Monoclinic Y2Bi4O9 from first principles

This crystal was derived from La2Bi4O9 (C2) by replacing La by Y.

Structure relaxed by r2SCAN in the program VASP. Also run on that structure: the hybrid HSE06 (VASP). Relaxed separately: PBEsol (VASP) and the machine-learned potential MACE-MPA-0.

Computing times, on virtual CPUs of a shared Intel Xeon server
Method | k-points | One run
r2SCAN (VASP) | 6×4×6 | 2.5 min on 12 CPUs
PBEsol (VASP) | 6×4×6 | 2.4 min on 6 CPUs
revTPSS (VASP) | 6×4×6 | 5.4 min on 6 CPUs
HSE06 (VASP) | 3×2×3 | 8.7 min on 16 CPUs
HSE12s (VASP) | 3×2×3 | 11 min on 16 CPUs
MACE-MPA-0 | n/a | under 1 s on 1 CPU
One run is the wall time to compute the 15-atom cell from scratch, at fixed geometry with those k-points, plus any analysis of its bands, orbitals and charges, which differs between methods.

A machine-learned potential finds that this structure, once disturbed, distorts and gains at least 18 meV per atom. Spin-orbit coupling is left out of the properties listed below, though the crystal holds Bi.

Band gap (eV): r2SCAN gives 1.41, HSE06 gives 1.98, PBEsol gives 1.14
Formation energy (eV/atom): r2SCAN gives −2.141, PBEsol gives −2.051, MACE-MPA-0 gives −2.117
Volume per atom (Å³): r2SCAN gives 15.50, PBEsol gives 15.24, MACE-MPA-0 gives 16.32
Bulk modulus (GPa): MACE-MPA-0 gives 85
Harmonic-mean electron mass (m_e): r2SCAN gives 1.114, PBEsol gives 1.239

In r2SCAN the gap is nearly direct; the valence edge is mainly O p; the conduction edge is mainly O p and Bi p.

At 0 K, MACE-MPA-0 finds it unstable, with imaginary vibration at the zone centre (down to 59i cm⁻¹).

data_Y2Bi4O9
_symmetry_space_group_name_H-M 'C2/m'
_symmetry_Int_Tables_number 12
_cell_length_a 17.969
_cell_length_b 3.886
_cell_length_c 6.743
_cell_angle_alpha 90
_cell_angle_beta 98.91
_cell_angle_gamma 90
loop_
_atom_site_label
_atom_site_fract_x
_atom_site_fract_y
_atom_site_fract_z
O1 0 0 0
O2 0.1126 0 0.6909
O3 0.6128 0 0.1986
O4 0.299 0 0.0912
O5 0.205 0 0.3859
Y1 0.2451 0 0.7513
Bi1 0.4182 0 0.1405
Bi2 0.0862 0 0.3366

Y has 8 O at 2.35 to 2.52 Å.